Computed properties of Mn3ZnS2Te2 (R3m)

This crystal was derived from Cd3HgS2Te2 (R3m; itself made from CdS by substitution) by replacing Hg by Zn, then replacing Cd by Mn.

Method
The geometry is from HSE06 (our DFT code, 420 eV cutoff) under symmetry constraints. Values from r2SCAN (our DFT code) and the machine-learned potential PET-OMat-S follow a separate relaxation.

Computing times, on virtual CPUs of a shared AMD EPYC server
Method | k-points | One run
HSE06 (our DFT code) | 5×5×5 | 1.7 min on 8 CPUs
r2SCAN (our DFT code) | 10×10×10 | 3.3 min on 4 CPUs
PET-OMat-S | n/a | under 1 s on 1 CPU
PBEsol+DMFT (w2dynamics) | 10×10×10 | not given
One run is the wall time to compute the 8-atom cell from scratch, at fixed geometry with those k-points, plus any analysis of its bands, orbitals and charges, which differs between methods. Semilocal runs correct the energies, forces and stresses of HSE06 (our DFT code) for a coarse k-mesh, and a single run's time leaves them out. DMFT's k-points and times are for primitive cells, which can have fewer atoms, and one run covers its bands and all the iterations of its loop.

Spin-orbit coupling is left out of the properties listed below, though the crystal holds Te. The formation energy's elemental references include antiferromagnetic fcc Mn and the S8 molecule. Bulk Mn3ZnS2Te2 was computed with parallel spins. At its relaxed geometry under PBEsol, the lower of two antiparallel starts ends about 235 meV per magnetic atom lower, so the moment, gap and stability given are not the ground state's.

Structure
The crystal is trigonal, R3m (No. 160, hexagonal axes), with a = 4.222 Å, c = 41.474 Å. Its sites are S 3a (0, 0, 0.9389), 3a (0, 0, 0.4355); Mn 3a (0, 0, 0.2569), 3a (0, 0, 0.4946), 3a (0, 0, 0.7529); Te 3a (0, 0, 0.1898), 3a (0, 0, 0.6859); Zn 3a (0, 0, 0.9955).

Stability
At 0 K, PET-OMat-S finds no imaginary vibration in a supercell of 32 atoms.

Properties
Property | Method and value
Band gap (eV) | HSE06 gives 1.09, r2SCAN gives 0.30
Formation energy (eV/atom) | HSE06 gives −0.862, r2SCAN gives −0.766, PET-OMat-S gives −0.362
Spin moment per atom (μB) | HSE06 gives 1.88, r2SCAN gives 1.87
Volume per atom (Å³) | HSE06 gives 26.67, r2SCAN gives 26.16, PET-OMat-S gives 26.11

Local-orbital LDA in the program CP2K disagrees on the band gap, giving 0.00 eV. N12 typically makes a semiconductor's gap 0.9 eV too narrow. N12 in the program VASP disagrees on the band gap, giving 0.00 eV. Dynamical mean-field theory (PBEsol+DMFT in w2dynamics; U = 6 eV and J = 0.76 eV on Mn d; a static U of 3 eV on S p and 2 eV on Te p) describes the paramagnet at 600 K. Such results depend on U and J, and a gap is typically 0.6 eV off. The paramagnet is an insulator, whose gap is set by a wide band with few states. It has a gap of about 1.9 eV and unscreened d moments of up to 4.8 μB.